Relaxed structures: SnO2

The amount of Ga in SnO2 was varied, by putting it in place of one Sn atom in cells of 27 and 18 atoms. In each cell the atoms and the lattice relaxed.

Ga substituting for Sn in SnO2 (P3121), 11.1% Ga, spin-polarized, relaxed in PBE:
27
Lattice="-2.7429 6.3338 4.6664 5.4449 6.2982 0.0256 -2.7898 6.3357 -4.696" pbc="T T T"
O 1.434 14.124 -3.134
O 1.94 11.104 -2.795
Sn -1.645 4.198 -2.576
Sn -1.51 10.647 -2.648
Sn 1.148 6.294 -2.045
Ga 1.187 12.633 -2.045
O -0.727 5.768 -1.797
O -0.614 12.214 -1.838
O 4.124 8.873 -1.469
O -1.301 9.057 -1.489
O 1.879 13.121 -0.398
O -3.599 13.171 -0.357
O 1.862 6.783 -0.277
Sn -2.514 8.458 -0.059
Sn -2.478 14.759 -0.006
Sn 3.041 8.33 0.087
O 1.951 3.704 0.301
O -3.682 10.009 0.322
O 1.986 9.982 0.351
O -1.34 7.941 1.441
O -1.342 14.251 1.517
O -0.612 4.797 1.792
O -0.718 11.083 1.753
Sn 1.149 10.539 2.041
Sn -1.549 6.344 2.582
O 2.023 12.102 2.875
O 1.422 8.926 3.148

Ga substituting for Sn in SnO2 (P3121), 16.7% Ga, spin-polarized, relaxed in PBE:
18
Lattice="2.7725 0.2111 4.5312 -5.3104 -0.2111 -0.1355 -0.4978 -12.101 -0.2874" pbc="T T T"
O -4.197 -11.88 -0.188
O -3.436 -8.92 -0.092
O -1.384 -4.438 1.077
O -1.543 -10.964 1.369
O -0.739 -7.663 1.45
Sn -4.157 -8.314 1.635
Sn -4.219 -1.613 1.606
O -0.912 -1.137 1.733
Sn -1.598 -6.051 2.193
O -3.456 -6.654 2.444
O 1.3 -3.181 2.642
O -3.792 -9.908 2.764
Ga -1.744 0 3.02
O 1.763 -0.221 3.254
O -0.886 -5.447 3.927
Sn 0.165 -3.787 4.13
Sn 0.221 -10.488 4.17
O -0.996 -2.193 4.379
